Trigonal Cu2ZrBi2 from first principles

This crystal was modelled from Cu2ZrP2 (P-3m1) by replacing P by Bi.

VASP relaxed the cell in PBEsol, with PBE PAW potentials (Cu, Zr_sv, Bi_d), a 520 eV cutoff, Gaussian smearing of 0.1 eV. A copy was also relaxed with the machine-learned potential PET-OMAD-S.

Computing times, on virtual CPUs of a shared server
Method | k-points | One run
PBEsol (VASP) | 11×11×6 | not given
r2SCAN (GPAW) | 11×11×6 | 3.2 min on 8 CPUs
PET-OMAD-S | n/a | under 1 s on 1 CPU
One run is the wall time to compute the 5-atom cell from scratch, at fixed geometry with those k-points, plus any analysis of its bands, orbitals and charges, which differs between methods.

An atom moved by 1.5 Å as the cell relaxed, so its bonds may not be those that it was built with. A machine-learned potential finds that this structure, once disturbed, distorts and gains at least 24 meV per atom. The density of states is a broadened average over interpolated bands, and can be 20% or more from the value at the Fermi level itself.

The crystal is trigonal (P-3m1). Its primitive cell in extended XYZ format, in Å:
5
Lattice="0 2.1723 -3.7625 0 2.1723 3.7625 6.959 0 0" pbc="T T T"
Bi 4.924 2.172 -1.254
Bi 2.035 2.172 1.254
Cu 1.027 2.172 -1.254
Cu 5.932 2.172 1.254
Zr 0 0 0

At 0 K, PET-OMAD-S finds it unstable, with imaginary vibration in a supercell of 40 atoms (down to 43i cm⁻¹).

Property | PBEsol | PET-OMAD-S
Formation energy (eV/atom) | −0.087 | −0.110
Volume per atom (Å³) | 22.75 | 22.61
Bulk modulus (GPa) | n/a | 42
Density of states at E_F (states/eV per atom) | 0.42 | n/a

It has no band gap in PBEsol, and the states at the Fermi level are mainly Zr d and Bi p.